Relaxed structures from a DFT study of interstitial Li in GaN (P63mc)

They can include metastable forms and reference structures, such as a clean host or a free molecule. Learned potentials proposed many of the starting structures, and made any amorphous part.

A periodic cell (Ga36LiN36, charge +1), relaxed in r2SCAN:
73
Lattice="9.5516 0 0 4.7758 8.2719 0 0 0 10.3689" pbc="T T T"
Ga 7.962 4.595 -0.001
Li 4.774 8.264 1.194
N 3.198 1.842 1.947
N 6.354 1.842 1.948
N 9.554 1.8 1.929
N 4.776 4.575 1.947
N 7.957 4.59 1.948
N 11.145 4.59 1.948
N 9.551 7.35 1.948
N 6.339 7.367 1.929
N 12.765 7.366 1.928
Ga 1.651 0.949 2.647
Ga 4.776 0.916 2.597
Ga 7.902 0.949 2.649
Ga 3.185 3.672 2.597
Ga 6.367 3.672 2.598
Ga 9.552 3.664 2.582
Ga 4.777 6.361 2.649
Ga 7.952 6.434 2.583
Ga 11.151 6.434 2.583
N 4.785 0.927 4.544
N 3.197 3.678 4.544
N 6.374 3.679 4.545
N 9.561 3.673 4.529
N 7.963 6.441 4.53
N 11.159 6.442 4.53
N 1.605 0.925 4.572
N 7.965 0.925 4.573
N 4.785 6.433 4.573
Ga 3.201 1.847 5.202
Ga 6.367 1.848 5.202
Ga 9.561 1.848 5.199
Ga 4.785 4.589 5.203
Ga 7.968 4.599 5.165
Ga 11.154 4.599 5.164
Ga 6.381 7.354 5.199
Ga 9.56 7.358 5.165
Ga 12.74 7.354 5.2
N 3.184 1.833 7.149
N 9.551 1.835 7.15
N 7.954 4.588 7.115
N 11.148 4.588 7.114
N 9.55 7.354 7.115
N 6.367 1.833 7.15
N 4.775 4.591 7.151
N 6.368 7.347 7.15
N 12.734 7.347 7.151
Ga 9.551 3.688 7.741
Ga 7.972 6.422 7.741
Ga 11.13 6.422 7.74
Ga 1.594 0.916 7.777
Ga 4.776 0.912 7.776
Ga 7.959 0.916 7.777
Ga 3.181 3.674 7.776
Ga 6.37 3.674 7.776
Ga 4.776 6.428 7.779
N 1.588 0.915 9.745
N 4.785 0.922 9.729
N 7.983 0.915 9.747
N 3.192 3.681 9.728
N 6.378 3.681 9.729
N 9.56 3.727 9.695
N 8.009 6.413 9.696
N 11.111 6.414 9.694
N 4.785 6.454 9.748
Ga 9.562 1.932 10.294
Ga 6.456 7.312 10.294
Ga 12.663 7.311 10.291
Ga 3.194 1.843 10.365
Ga 6.376 1.843 10.366
Ga 4.784 4.598 10.366
Ga 11.157 4.596 10.368
Ga 9.56 7.363 10.367

A periodic cell (Ga70LiN70, charge +1), relaxed in r2SCAN:
141
Lattice="9.5516 5.5146 -5.1844 3.1839 11.0292 5.1844 11.1435 -2.7573 5.1844" pbc="T T T"
Li 9.548 5.511 -3.99
N 7.987 4.612 -3.255
N 11.115 4.613 -3.254
N 9.552 7.319 -3.255
Ga 6.374 3.681 -2.599
Ga 9.552 3.603 -2.54
Ga 7.896 6.471 -2.54
Ga 11.208 6.472 -2.54
N 9.555 9.184 -0.65
N 1.58 0.911 -0.624
N 6.373 3.679 -0.65
N 9.552 3.671 -0.62
N 12.732 3.682 -0.65
N 15.921 3.674 -0.64
N 7.957 6.436 -0.621
N 11.151 6.437 -0.619
N 14.33 6.435 -0.64
N 12.738 9.192 -0.64
N 11.143 11.949 -0.64
Ga 3.188 1.841 0
Ga 6.369 1.84 -0.003
Ga 9.548 1.826 0.009
Ga 12.733 1.843 -0.006
Ga 4.778 4.596 -0.003
Ga 7.956 4.593 0.011
Ga 11.148 4.594 0.012
Ga 14.327 4.599 -0.002
Ga 17.507 4.597 0.001
Ga 6.355 7.355 0.009
Ga 9.553 7.358 0.012
Ga 12.749 7.36 0.015
Ga 15.92 7.354 0.003
Ga 7.962 10.105 -0.006
Ga 11.146 10.108 -0.002
Ga 14.329 10.11 0.003
Ga 12.734 12.863 0.001
N 6.374 1.84 1.949
N 12.743 1.845 1.945
N 15.926 1.838 1.949
N 4.78 4.601 1.949
N 14.323 4.599 1.95
N 7.969 10.114 1.945
N 11.145 10.105 1.95
N 9.555 12.874 1.949
N 4.77 -0.916 1.95
N 9.548 1.84 1.953
N 3.205 1.851 1.953
N 1.591 4.589 1.95
N 7.958 4.595 1.954
N 11.142 4.596 1.957
N 17.491 4.606 1.954
N 6.367 7.35 1.953
N 19.105 7.343 1.95
N 9.551 7.352 1.957
N 12.738 7.355 1.961
N 15.918 7.356 1.955
N 14.329 10.108 1.955
N 17.51 10.11 1.953
N 12.733 12.845 1.954
N 15.911 12.875 1.95
Ga 4.792 0.921 2.595
Ga 7.96 0.918 2.593
Ga 11.147 0.936 2.568
Ga 14.329 0.919 2.59
Ga 3.193 3.69 2.595
Ga 6.367 3.677 2.594
Ga 9.549 3.679 2.593
Ga 12.736 3.681 2.592
Ga 15.902 3.676 2.593
Ga 4.775 6.436 2.593
Ga 7.96 6.431 2.593
Ga 11.146 6.436 2.596
Ga 14.329 6.436 2.597
Ga 17.503 6.445 2.596
Ga 20.697 6.426 2.585
Ga 6.384 9.187 2.567
Ga 9.556 9.19 2.591
Ga 12.738 9.192 2.597
Ga 15.919 9.191 2.595
Ga 19.101 9.187 2.589
Ga 11.134 11.935 2.593
Ga 14.333 11.937 2.596
Ga 17.506 11.949 2.589
Ga 7.96 11.951 2.59
Ga 15.913 14.711 2.585
N 7.962 0.916 4.546
N 14.327 0.917 4.543
N 11.147 0.973 4.523
N 6.367 3.675 4.545
N 9.549 3.682 4.543
N 12.741 3.686 4.543
N 15.916 3.675 4.544
N 4.775 6.437 4.546
N 7.963 6.427 4.543
N 11.146 6.434 4.548
N 17.511 6.431 4.548
N 6.417 9.166 4.523
N 9.563 9.19 4.543
N 19.096 9.182 4.541
N 7.958 11.948 4.543
N 11.142 11.945 4.544
N 14.325 11.948 4.548
N 17.501 11.945 4.541
N 20.647 11.92 4.521
N 9.566 -1.847 4.562
N 14.331 6.436 4.551
N 3.184 9.207 4.563
N 12.74 9.191 4.551
N 15.919 9.19 4.55
Ga 11.145 -0.821 5.11
Ga 4.862 10.062 5.11
Ga 22.2 12.817 5.108
Ga 9.539 1.855 5.184
Ga 12.751 1.86 5.184
Ga 7.958 4.594 5.185
Ga 11.143 4.596 5.178
Ga 14.329 4.602 5.188
Ga 6.377 7.333 5.184
Ga 9.551 7.352 5.178
Ga 12.737 7.354 5.186
Ga 15.92 7.355 5.188
Ga 7.987 10.113 5.184
Ga 11.15 10.108 5.188
Ga 14.33 10.109 5.188
Ga 17.509 10.109 5.184
Ga 20.684 10.087 5.182
Ga 19.077 12.869 5.182
N 11.14 4.587 7.13
N 14.325 4.597 7.143
N 9.542 7.355 7.13
N 12.731 7.351 7.147
N 15.922 7.351 7.148
N 11.143 10.108 7.143
N 14.327 10.114 7.148
N 17.509 10.11 7.139
Ga 11.126 6.424 7.748
Ga 12.732 3.675 7.775
Ga 14.326 6.433 7.775
Ga 9.548 9.189 7.775
Ga 12.734 9.191 7.775
Ga 15.92 9.192 7.774

A periodic cell (Ga36LiN36, charge +1), relaxed in HSE06:
73
Lattice="9.5516 0 0 4.7758 8.2719 0 0 0 10.3689" pbc="T T T"
Li 4.773 8.264 1.2
N 9.555 1.804 1.931
N 7.96 4.592 1.945
N 11.148 4.592 1.946
N 6.343 7.368 1.931
N 9.554 7.353 1.945
N 12.765 7.367 1.93
N 3.197 1.843 1.952
N 6.358 1.843 1.952
N 4.778 4.579 1.952
Ga 4.778 0.919 2.596
Ga 1.653 0.951 2.646
Ga 7.902 0.952 2.647
Ga 3.187 3.673 2.597
Ga 6.369 3.673 2.596
Ga 9.554 3.67 2.585
Ga 4.779 6.362 2.647
Ga 7.959 6.434 2.584
Ga 11.149 6.433 2.585
N 4.783 0.925 4.544
N 3.194 3.676 4.545
N 6.371 3.676 4.545
N 9.559 3.672 4.533
N 7.962 6.439 4.532
N 11.156 6.439 4.533
N 1.603 0.924 4.568
N 7.962 0.924 4.568
N 4.783 6.43 4.568
Ga 3.199 1.845 5.201
Ga 6.365 1.845 5.2
Ga 9.558 1.844 5.195
Ga 4.783 4.587 5.202
Ga 7.964 4.596 5.168
Ga 11.153 4.596 5.168
Ga 6.378 7.353 5.195
Ga 9.558 7.358 5.168
Ga 12.739 7.353 5.195
N 3.187 1.836 7.149
N 6.369 1.836 7.149
N 9.553 1.838 7.146
N 4.778 4.592 7.149
N 7.959 4.591 7.119
N 11.148 4.591 7.12
N 6.372 7.349 7.146
N 12.735 7.349 7.147
N 9.553 7.353 7.119
Ga 9.553 3.688 7.745
Ga 7.974 6.425 7.744
Ga 11.133 6.424 7.744
Ga 1.596 0.918 7.771
Ga 4.778 0.914 7.775
Ga 7.96 0.918 7.771
Ga 3.184 3.676 7.775
Ga 6.372 3.676 7.775
Ga 4.778 6.43 7.772
N 1.588 0.915 9.742
N 4.783 0.919 9.73
N 7.978 0.914 9.743
N 3.189 3.68 9.731
N 6.377 3.679 9.73
N 9.558 3.715 9.703
N 4.783 6.449 9.743
N 7.998 6.417 9.702
N 11.119 6.417 9.702
Ga 9.559 1.924 10.293
Ga 6.448 7.313 10.292
Ga 12.668 7.312 10.29
Ga 3.193 1.842 10.368
Ga 6.372 1.842 10.367
Ga 4.783 4.595 10.368
Ga 7.962 4.595 10.364
Ga 11.154 4.595 10.364
Ga 9.558 7.359 10.363

A periodic cell (Ga36LiN36, net moment 1 μB), relaxed in HSE06:
73
Lattice="9.5516 0 0 4.7758 8.2719 0 0 0 10.3689" pbc="T T T"
Ga 3.192 1.841 -0.001
Ga 6.372 1.84 -0.001
Ga 4.782 4.595 0
Li 4.774 8.265 1.2
N 9.556 1.803 1.93
N 7.961 4.593 1.946
N 11.148 4.593 1.946
N 6.343 7.37 1.93
N 9.555 7.353 1.946
N 12.767 7.368 1.93
N 3.2 1.844 1.952
N 6.358 1.845 1.952
N 4.779 4.579 1.953
Ga 4.779 0.919 2.597
Ga 1.654 0.952 2.647
Ga 7.903 0.953 2.648
Ga 3.188 3.674 2.597
Ga 6.37 3.674 2.597
Ga 9.555 3.668 2.583
Ga 4.78 6.362 2.649
Ga 7.958 6.435 2.583
Ga 11.151 6.435 2.584
N 4.782 0.924 4.545
N 3.193 3.675 4.545
N 6.37 3.675 4.546
N 9.557 3.671 4.532
N 7.96 6.438 4.532
N 11.155 6.438 4.532
N 1.603 0.923 4.57
N 7.96 0.923 4.571
N 4.781 6.428 4.571
Ga 3.199 1.844 5.202
Ga 6.364 1.845 5.202
Ga 9.558 1.843 5.194
Ga 4.782 4.585 5.203
Ga 7.963 4.595 5.166
Ga 11.152 4.595 5.166
Ga 6.377 7.352 5.194
Ga 9.557 7.357 5.166
Ga 12.738 7.352 5.195
N 3.188 1.838 7.149
N 6.37 1.838 7.15
N 9.555 1.839 7.146
N 7.96 4.592 7.117
N 11.15 4.592 7.117
N 6.373 7.35 7.146
N 9.554 7.355 7.117
N 12.736 7.35 7.147
N 4.779 4.593 7.151
Ga 9.554 3.689 7.743
Ga 7.975 6.425 7.743
Ga 11.134 6.425 7.743
Ga 1.596 0.918 7.772
Ga 4.779 0.914 7.775
Ga 7.962 0.919 7.772
Ga 3.184 3.677 7.776
Ga 6.374 3.677 7.776
Ga 4.779 6.431 7.773
N 1.587 0.914 9.742
N 4.782 0.919 9.729
N 7.978 0.913 9.743
N 3.188 3.679 9.731
N 6.375 3.678 9.73
N 9.556 3.717 9.7
N 7.999 6.415 9.699
N 11.115 6.415 9.699
N 4.782 6.45 9.744
Ga 9.558 1.926 10.292
Ga 6.45 7.311 10.292
Ga 12.664 7.31 10.29
Ga 7.96 4.594 10.364
Ga 11.153 4.594 10.364
Ga 9.557 7.359 10.364

A periodic cell (Ga36LiN36, charge +1), relaxed in DD-RSH-CAM:
73
Lattice="9.5516 0 0 4.7758 8.2719 0 0 0 10.3689" pbc="T T T"
Li 4.773 8.264 1.201
N 9.555 1.801 1.931
N 7.959 4.591 1.946
N 11.148 4.592 1.947
N 6.34 7.369 1.931
N 9.554 7.353 1.946
N 12.767 7.368 1.929
N 3.197 1.842 1.953
N 6.357 1.843 1.953
N 4.778 4.578 1.953
Ga 4.778 0.919 2.595
Ga 1.652 0.951 2.646
Ga 7.902 0.952 2.647
Ga 3.188 3.673 2.596
Ga 6.369 3.673 2.596
Ga 9.554 3.669 2.584
Ga 4.779 6.362 2.647
Ga 7.958 6.434 2.583
Ga 11.15 6.434 2.584
N 4.783 0.925 4.545
N 3.195 3.677 4.546
N 6.372 3.677 4.546
N 9.559 3.672 4.533
N 7.962 6.439 4.532
N 11.156 6.439 4.533
N 1.604 0.924 4.569
N 7.962 0.924 4.569
N 4.783 6.43 4.569
Ga 3.199 1.845 5.2
Ga 6.365 1.845 5.2
Ga 9.558 1.844 5.194
Ga 4.783 4.587 5.201
Ga 7.964 4.596 5.167
Ga 11.153 4.596 5.167
Ga 6.378 7.353 5.194
Ga 9.558 7.358 5.167
Ga 12.739 7.353 5.195
N 3.187 1.836 7.149
N 6.368 1.836 7.149
N 9.553 1.838 7.147
N 7.959 4.591 7.119
N 11.148 4.591 7.12
N 6.372 7.349 7.147
N 12.735 7.349 7.148
N 9.553 7.353 7.119
N 4.778 4.591 7.151
Ga 9.553 3.689 7.744
Ga 7.974 6.425 7.743
Ga 11.133 6.424 7.743
Ga 1.596 0.918 7.77
Ga 4.778 0.914 7.774
Ga 7.961 0.918 7.77
Ga 3.184 3.676 7.775
Ga 6.373 3.676 7.774
Ga 4.778 6.43 7.771
N 1.588 0.915 9.743
N 4.783 0.919 9.731
N 7.979 0.914 9.744
N 3.189 3.68 9.732
N 6.377 3.68 9.731
N 9.558 3.715 9.704
N 4.783 6.45 9.744
N 7.998 6.417 9.702
N 11.119 6.417 9.703
Ga 9.559 1.923 10.291
Ga 6.448 7.314 10.291
Ga 12.668 7.312 10.288
Ga 3.193 1.842 10.367
Ga 6.372 1.842 10.367
Ga 4.783 4.595 10.368
Ga 7.962 4.595 10.363
Ga 11.154 4.595 10.363
Ga 9.558 7.359 10.362

A periodic cell (Ga36LiN36, net moment 1 μB), relaxed in DD-RSH-CAM:
73
Lattice="9.5516 0 0 4.7758 8.2719 0 0 0 10.3689" pbc="T T T"
Ga 3.192 1.841 -0.001
Ga 6.372 1.84 -0.001
Ga 4.782 4.596 0
Li 4.774 8.265 1.201
N 9.556 1.8 1.93
N 7.961 4.593 1.946
N 11.148 4.593 1.947
N 6.341 7.37 1.929
N 9.555 7.353 1.947
N 12.769 7.37 1.929
N 3.2 1.844 1.954
N 6.358 1.845 1.954
N 4.779 4.579 1.954
Ga 4.779 0.919 2.596
Ga 1.654 0.952 2.647
Ga 7.903 0.953 2.648
Ga 3.188 3.674 2.596
Ga 6.37 3.674 2.596
Ga 9.555 3.667 2.582
Ga 4.78 6.362 2.649
Ga 7.957 6.436 2.582
Ga 11.152 6.435 2.583
N 4.782 0.924 4.546
N 3.193 3.676 4.546
N 6.37 3.676 4.546
N 9.557 3.671 4.532
N 7.96 6.438 4.532
N 11.155 6.438 4.532
N 1.603 0.923 4.571
N 7.96 0.923 4.572
N 4.782 6.428 4.572
Ga 3.199 1.844 5.201
Ga 6.364 1.845 5.202
Ga 9.558 1.843 5.194
Ga 4.782 4.585 5.203
Ga 7.963 4.595 5.165
Ga 11.151 4.595 5.165
Ga 6.377 7.352 5.194
Ga 9.557 7.356 5.165
Ga 12.738 7.352 5.195
N 9.554 1.839 7.147
N 7.96 4.592 7.117
N 11.149 4.592 7.117
N 12.736 7.35 7.148
N 6.373 7.35 7.147
N 9.554 7.355 7.117
N 3.188 1.838 7.15
N 6.369 1.838 7.151
N 4.779 4.593 7.152
Ga 9.555 3.689 7.743
Ga 7.975 6.425 7.742
Ga 11.134 6.424 7.742
Ga 1.596 0.919 7.771
Ga 4.779 0.914 7.775
Ga 7.962 0.919 7.772
Ga 3.184 3.677 7.776
Ga 6.374 3.677 7.776
Ga 4.779 6.431 7.773
N 1.587 0.914 9.742
N 4.782 0.919 9.73
N 7.978 0.913 9.744
N 3.188 3.679 9.732
N 6.375 3.679 9.731
N 9.557 3.717 9.701
N 7.999 6.415 9.7
N 11.115 6.415 9.7
N 4.782 6.451 9.745
Ga 9.558 1.925 10.29
Ga 6.45 7.312 10.29
Ga 12.665 7.311 10.289
Ga 7.961 4.595 10.363
Ga 11.153 4.594 10.363
Ga 9.557 7.359 10.363
